Relaxed structures: ScGaO3

Films of ScGaO3 with (100) faces were cut to different thicknesses. Each has the bulk's composition, and bare surfaces. Indices refer to the conventional cell of the ordered crystal (Pnma). The in-plane lattice was held at the bulk's, and all atoms relaxed.

ScGaO3 (Pnma), relaxed in PBE (VASP):
{"group": "Pnma", "cell": {"a": 5.381, "b": 7.644, "c": 5.066}, "sites": [["Ga", "4b", 0, 0, 0.5], ["O", "4c", 0.0629, 0.75, 0.6429], ["O", "8d", 0.1918, 0.5734, 0.1889], ["Sc", "4c", 0.0688, 0.25, 0.9737]]}

The (100) surface of ScGaO3 (Pnma), 5.4 Å film, relaxed in PBE (VASP):
20
Lattice="7.6444 0 0 0 5.0659 0 0 0 17.7542" pbc="T T F"
O 3.983 0.914 6.644
O 7.483 0.914 6.644
Sc 1.911 0.238 7.18
O 5.733 3.164 7.199
Sc 5.733 0.061 7.531
Ga 3.956 2.431 7.752
Ga 7.51 2.431 7.752
O 1.911 1.898 8.125
O 0.569 4.107 8.32
O 3.253 4.107 8.32
O 4.391 1.574 9.434
O 7.076 1.574 9.434
O 5.733 4.431 9.629
Ga 0.134 4.964 10.002
Ga 3.688 4.964 10.002
Sc 1.911 2.594 10.223
O 1.911 0.631 10.555
Sc 5.733 2.77 10.574
O 0.161 3.447 11.11
O 3.661 3.447 11.11

The (100) surface of ScGaO3 (Pnma), 8.1 Å film, relaxed in PBE (VASP):
30
Lattice="7.6444 0 0 0 5.0659 0 0 0 20.4446" pbc="T T F"
O 4.034 0.803 6.686
O 7.433 0.803 6.686
O 5.733 3.219 7.168
Sc 1.911 0.135 7.296
Ga 3.996 2.446 7.62
Ga 7.471 2.446 7.62
Sc 5.733 0.09 7.684
O 1.911 2.019 7.73
O 0.558 4.052 8.489
O 3.264 4.052 8.489
O 4.378 1.588 9.291
O 7.089 1.588 9.291
Sc 1.911 2.691 9.774
O 5.733 4.348 9.961
Ga 0 0 10.222
Ga 3.822 0 10.222
O 1.911 0.718 10.484
Sc 5.733 2.375 10.671
O 0.556 3.478 11.154
O 3.267 3.478 11.154
O 4.38 1.014 11.955
O 7.087 1.014 11.955
O 5.733 3.047 12.715
Ga 0.173 2.62 12.825
Ga 3.649 2.62 12.825
Sc 1.911 4.976 12.761
Sc 5.733 4.931 13.149
O 1.911 1.847 13.277
O 0.212 4.263 13.759
O 3.611 4.263 13.759

The (100) surface of ScGaO3 (Pnma), 10.8 Å film, relaxed in PBE (VASP):
40
Lattice="7.6444 0 0 0 5.0659 0 0 0 23.1351" pbc="T T F"
O 4.017 0.801 6.695
O 7.449 0.801 6.695
O 5.733 3.204 7.116
Sc 1.911 0.154 7.33
Sc 5.733 0.07 7.621
Ga 3.996 2.447 7.637
Ga 7.47 2.447 7.637
O 1.911 2.045 7.744
O 0.558 4.059 8.512
O 3.265 4.059 8.512
O 4.371 1.634 9.315
O 7.095 1.634 9.315
Sc 1.911 2.71 9.817
O 5.733 4.329 9.83
Ga 3.895 5.05 10.187
Ga 7.572 5.05 10.187
O 1.911 0.715 10.425
Sc 5.733 2.419 10.705
O 0.558 3.515 11.235
O 3.264 3.515 11.235
O 4.381 0.982 11.9
O 7.086 0.982 11.9
Sc 1.911 4.952 12.43
O 5.733 3.248 12.71
Ga 0.073 2.517 12.948
Ga 3.749 2.517 12.948
Sc 5.733 0.177 13.318
O 1.911 1.796 13.305
O 0.549 4.167 13.82
O 3.273 4.167 13.82
O 4.38 1.526 14.623
O 7.087 1.526 14.623
O 5.733 4.578 15.391
Sc 1.911 2.603 15.514
Ga 0.174 4.98 15.498
Ga 3.648 4.98 15.498
Sc 5.733 2.686 15.805
O 1.911 0.671 16.019
O 0.195 3.334 16.44
O 3.627 3.334 16.44
